Relaxed structures: Ti5CN4

A uniaxial stress strained Ti5CN4 along [001]. Positive strain is tensile. Indices refer to the conventional cell of the ordered crystal (Immm). On the cubic axes of the simpler crystal in which C and N aren't told apart, [001] is of the type <110>. The atoms and the rest of the lattice relaxed, so that the only stress is the imposed one.

Ti5CN4 (Immm), -0.8% uniaxial strain along [001], relaxed in PBE (VASP):
{"group": "Immm", "cell": {"a": 3.023, "b": 4.266, "c": 14.979}, "sites": [["C", "2b", 0, 0.5, 0.5], ["N", "4j", 0, 0.5, 0.1006], ["N", "4j", 0, 0.5, 0.2988], ["Ti", "2c", 0, 0, 0.5], ["Ti", "4i", 0, 0, 0.0993], ["Ti", "4i", 0, 0, 0.3003]]}

Ti5CN4 (Immm), -1.6% uniaxial strain along [001], relaxed in PBE (VASP):
{"group": "Immm", "cell": {"a": 3.031, "b": 4.271, "c": 14.859}, "sites": [["C", "2b", 0, 0.5, 0.5], ["N", "4j", 0, 0.5, 0.1006], ["N", "4j", 0, 0.5, 0.2988], ["Ti", "2c", 0, 0, 0.5], ["Ti", "4i", 0, 0, 0.0994], ["Ti", "4i", 0, 0, 0.3003]]}

Ti5CN4 (Immm), -2.4% uniaxial strain along [001], relaxed in PBE (VASP):
{"group": "Immm", "cell": {"a": 3.039, "b": 4.275, "c": 14.738}, "sites": [["C", "2b", 0, 0.5, 0.5], ["N", "4j", 0, 0.5, 0.1006], ["N", "4j", 0, 0.5, 0.2988], ["Ti", "2c", 0, 0, 0.5], ["Ti", "4i", 0, 0, 0.0994], ["Ti", "4i", 0, 0, 0.3003]]}

Ti5CN4 (Immm), -2.4% uniaxial strain along [001], other dimensions held, relaxed in PBE (VASP):
{"group": "Immm", "cell": {"a": 3.015, "b": 4.261, "c": 14.738}, "sites": [["C", "2b", 0, 0.5, 0.5], ["N", "4j", 0, 0.5, 0.1006], ["N", "4j", 0, 0.5, 0.2988], ["Ti", "2c", 0, 0, 0.5], ["Ti", "4i", 0, 0, 0.0995], ["Ti", "4i", 0, 0, 0.3003]]}
